Relaxed structures: Pb2Si3C3Sn2

Hydrostatic pressure was applied to Pb2Si3C3Sn2. The atoms and the lattice relaxed at each pressure.

Pb2Si3C3Sn2 (R3m), at 4 GPa, relaxed in LDA:
{"group": "R3m", "cell": {"a": 3.185, "c": 57.531}, "sites": [["C", "3a", 0, 0, 0.0058], ["C", "3a", 0, 0, 0.381], ["C", "3a", 0, 0, 0.619], ["Pb", "3a", 0, 0, 0.1222], ["Pb", "3a", 0, 0, 0.8949], ["Si", "3a", 0, 0, 0.0375], ["Si", "3a", 0, 0, 0.4136], ["Si", "3a", 0, 0, 0.9425], ["Sn", "3a", 0, 0, 0.1767], ["Sn", "3a", 0, 0, 0.6569]]}

Pb2Si3C3Sn2 (R3m), at 8 GPa, relaxed in LDA:
{"group": "R3m", "cell": {"a": 3.153, "c": 56.714}, "sites": [["C", "3a", 0, 0, 0.0059], ["C", "3a", 0, 0, 0.3814], ["C", "3a", 0, 0, 0.6184], ["Pb", "3a", 0, 0, 0.1229], ["Pb", "3a", 0, 0, 0.8942], ["Si", "3a", 0, 0, 0.0378], ["Si", "3a", 0, 0, 0.4143], ["Si", "3a", 0, 0, 0.9418], ["Sn", "3a", 0, 0, 0.1767], ["Sn", "3a", 0, 0, 0.6566]]}

Pb2Si3C3Sn2 (R3m), at 12 GPa, relaxed in LDA:
{"group": "R3m", "cell": {"a": 3.125, "c": 56.084}, "sites": [["C", "3a", 0, 0, 0.0059], ["C", "3a", 0, 0, 0.3817], ["C", "3a", 0, 0, 0.618], ["Pb", "3a", 0, 0, 0.1234], ["Pb", "3a", 0, 0, 0.8937], ["Si", "3a", 0, 0, 0.0381], ["Si", "3a", 0, 0, 0.4147], ["Si", "3a", 0, 0, 0.9413], ["Sn", "3a", 0, 0, 0.1768], ["Sn", "3a", 0, 0, 0.6563]]}

Pb2Si3C3Sn2 (R3m), at 16 GPa, relaxed in LDA:
{"group": "R3m", "cell": {"a": 3.101, "c": 55.516}, "sites": [["C", "3a", 0, 0, 0.006], ["C", "3a", 0, 0, 0.3819], ["C", "3a", 0, 0, 0.6176], ["Pb", "3a", 0, 0, 0.1238], ["Pb", "3a", 0, 0, 0.8933], ["Si", "3a", 0, 0, 0.0383], ["Si", "3a", 0, 0, 0.4152], ["Si", "3a", 0, 0, 0.9409], ["Sn", "3a", 0, 0, 0.1769], ["Sn", "3a", 0, 0, 0.6561]]}
